AlIn2Ga3Sb6 (P31m)

This crystal was derived from InGaSb2 (P3m1; itself made from GaP by substitution) by replacing 33.3% of the In by Al in an ordered pattern.

Structure relaxed by PBEsol in our DFT code. Also run on that structure: the hybrid HSE06 (VASP). Relaxed separately: the machine-learned potential PET-OMAD-S and r2SCAN (our DFT code).

Computing times, on virtual CPUs of a shared Intel Xeon (Granite Rapids) server
Method | k-points | One run
PBEsol (our DFT code) | 4×4×4 | 2.8 min on 1 CPU
r2SCAN (our DFT code) | 4×4×4 | 62 s on 1 CPU
HSE06 (VASP) | 2×2×2 | not given
PET-OMAD-S | n/a | under 1 s on 1 CPU
One run is the wall time to compute the 12-atom cell from scratch, at fixed geometry with those k-points, plus any analysis of its bands, orbitals and charges, which differs between methods.

The crystal is trigonal (P31m). Its primitive cell in extended XYZ format, in Å:
12
Lattice="0 0 -7.2753 6.6091 -3.8157 0 -6.6091 -3.8157 0" pbc="T T T"
Ga -4.432 -2.559 -0.004
Ga 0 -2.514 -0.004
Ga 4.432 -2.559 -0.004
Al 0 0 -3.634
In -2.203 -3.816 -3.624
In 2.203 -3.816 -3.624
Sb 0 0 -0.947
Sb -2.203 -3.816 -0.806
Sb 2.203 -3.816 -0.806
Sb -4.499 -2.597 -4.624
Sb 0 -2.437 -4.624
Sb 4.499 -2.597 -4.624

Al has 4 Sb at 2.63 to 2.69 Å; In has 4 Sb at 2.78 to 2.82 Å; Ga has 4 Sb at 2.66 to 2.69 Å.

Property | PBEsol | HSE06 | PET-OMAD-S | r2SCAN
Band gap (eV) | 0.00 | 0.43 | n/a | 0.00
Formation energy (eV/atom) | −0.083 | n/a | −0.092 | −0.217
Volume per atom (Å³) | 30.58 | n/a | 30.57 | 31.00
Bulk modulus (GPa) | 48 | n/a | 45 | 48

It has no band gap in PBEsol.

At 0 K, PBEsol finds no imaginary vibration at the zone centre.